Relaxed structures: CrB2

The amount of Al in CrB2 was varied, by putting it in place of one Cr atom in cells of 24 and 12 atoms. In each cell the atoms and the lattice relaxed.

Al substituting for Cr in CrB2 (P6/mmm), 12.5% Al, spin-polarized, relaxed in r2SCAN:
{"group": "P6/mmm", "cell": {"a": 5.948, "c": 6.167}, "sites": [["Al", "1a", 0, 0, 0], ["B", "4h", "1/3", "2/3", 0.2506], ["B", "12o", 0.1668, 0.3337, 0.251], ["Cr", "1b", 0, 0, 0.5], ["Cr", "3f", 0, 0.5, 0], ["Cr", "3g", 0, 0.5, 0.5]]}

Al substituting for Cr in CrB2 (P6/mmm), 12.5% Al, spin-polarized, relaxed in PBEsol:
{"group": "P6/mmm", "cell": {"a": 5.893, "c": 6.015}, "sites": [["Al", "1a", 0, 0, 0], ["B", "4h", "1/3", "2/3", 0.2504], ["B", "12o", 0.1667, 0.3334, 0.2513], ["Cr", "1b", 0, 0, 0.5], ["Cr", "3f", 0, 0.5, 0], ["Cr", "3g", 0, 0.5, 0.5]]}

Al substituting for Cr in CrB2 (P6/mmm), 25% Al, spin-polarized, relaxed in r2SCAN:
{"group": "Fmmm", "cell": {"a": 5.939, "b": 6.236, "c": 10.272}, "sites": [["Al", "4a", 0, 0, 0], ["B", "16j", 0.25, 0.25, 0.0839], ["B", "16m", 0, 0.2495, 0.1667], ["Cr", "4b", 0, 0, 0.5], ["Cr", "8d", 0.25, 0, 0.25]]}

Al substituting for Cr in CrB2 (P6/mmm), 25% Al, spin-polarized, relaxed in PBEsol:
{"group": "Fmmm", "cell": {"a": 5.883, "b": 6.079, "c": 10.213}, "sites": [["Al", "4a", 0, 0, 0], ["B", "16j", 0.25, 0.25, 0.0838], ["B", "16m", 0, 0.25, 0.3334], ["Cr", "4b", 0, 0, 0.5], ["Cr", "8d", 0.25, 0, 0.25]]}
